Sn2Zn4SSe5 (Cm)

This crystal was built from Cd2Zn4SSe5 (Cm; itself made from ZnSe by substitution) by replacing Cd by Sn.

How was it computed?
We optimised the atoms and lattice with plane-wave HSE06 in VASP, keeping the symmetry. For comparison we relaxed it with r2SCAN (VASP), the machine-learned potential PET-MAD-S 1.6 and PBEsol (GPAW).

Computing times, on virtual CPUs of a shared Intel Xeon server
Method | k-points | One run
HSE06 (VASP) | 3×3×1 | not given
PBEsol (GPAW) | 6×6×2 | 2.4 min on 8 CPUs
r2SCAN (VASP) | 6×6×2 | not given
PET-MAD-S 1.6 | n/a | under 1 s on 1 CPU
One run is the wall time to compute the 12-atom cell from scratch, at fixed geometry with those k-points, plus any analysis of its bands, orbitals and charges, which differs between methods. Semilocal runs correct the energies, forces and stresses of HSE06 (VASP) for a coarse k-mesh, and a single run's time leaves them out.

The formation energy's elemental references include the S8 molecule. The HSE06 k-mesh is coarse, which can put its gap about 0.1 eV off.

Where are the atoms?
Monoclinic, Cm (No. 8), with a = 13.368 Å, b = 4.058 Å, c = 11.951 Å, β = 106.1°
S 2a (0.4413, 0, 0.8315)
Zn 2a (0.3116, 0, 0.6492), 2a (0.9895, 0, 0.4879), 2a (0.6876, 0, 0.3453), 2a (0.3704, 0, 0.1998)
Se 2a (0.8679, 0, 0.0786), 2a (0.1325, 0, 0.6781), 2a (0.8240, 0, 0.5389), 2a (0.5131, 0, 0.3837), 2a (0.1982, 0, 0.2355)
Sn 2a (0.0208, 0, 0.9846), 2a (0.6430, 0, 0.8370)

What does the calculation predict?
Property | HSE06 | r2SCAN | PET-MAD-S 1.6 | PBEsol
Band gap (eV) | 1.81 | 1.33 | n/a | 0.96
Formation energy (eV/atom) | −0.637 | −0.633 | −0.659 | −0.510
Volume per atom (Å³) | 25.95 | 25.61 | 25.59 | 24.90
Bulk modulus (GPa) | n/a | n/a | 41 | n/a
Harmonic-mean electron mass (m_e) | n/a | 1.023 | n/a | n/a
Harmonic-mean hole mass (m_e) | n/a | 0.84 | n/a | n/a

In HSE06 the gap is indirect.

What is known of its stability?
At 0 K, PET-MAD-S 1.6 finds no imaginary vibration at the zone centre.